NbRuN2 (P-6)

NbRuN2 was built from TaRuN2 (P-6; itself made from TaN by substitution) by replacing Ta by Nb.

Structure relaxed by PBEsol in the program VASP. Relaxed separately: the machine-learned potential MACE-MPA-0.

Computing times, on virtual CPUs of a shared server
Method | k-points | One run
PBEsol (VASP) | 7×7×6 | 2.8 min on 2 CPUs
r2SCAN (VASP) | 7×7×6 | 3.4 min on 4 CPUs
MACE-MPA-0 | n/a | under 1 s on 1 CPU
One run is the wall time to compute the 12-atom cell from scratch, at fixed geometry with those k-points, plus any analysis of its bands, orbitals and charges, which differs between methods.

A machine-learned potential finds that this structure, once disturbed, distorts and gains at least 54 meV per atom. The density of states is a broadened average over interpolated bands, and can be 20% or more from the value at the Fermi level itself.

Property | PBEsol | MACE-MPA-0
Formation energy (eV/atom) | −0.487 | −0.351
Volume per atom (Å³) | 10.78 | 11.00
Density of states within 0.4 eV of E_F (states/eV per atom) | 0.63 | n/a

It has no band gap in PBEsol, and the states at the Fermi level are mainly Ru d and Nb d.

At 0 K, MACE-MPA-0 finds it unstable against strain.

The crystal is hexagonal (P-6). Its primitive cell in extended XYZ format, in Å:
12
Lattice="5.1141 0 0 -2.5571 4.429 0 0 0 5.7099" pbc="T T T"
N 1.947 0.001 4.3
N 1.585 2.742 4.3
N 4.139 1.686 4.3
N 1.947 0.001 1.41
N 1.585 2.742 1.41
N 4.139 1.686 1.41
Ru 0 0 4.258
Ru 0 2.953 0
Ru 0 0 1.452
Nb 2.557 1.476 0
Nb 0 2.953 2.855
Nb 2.557 1.476 2.855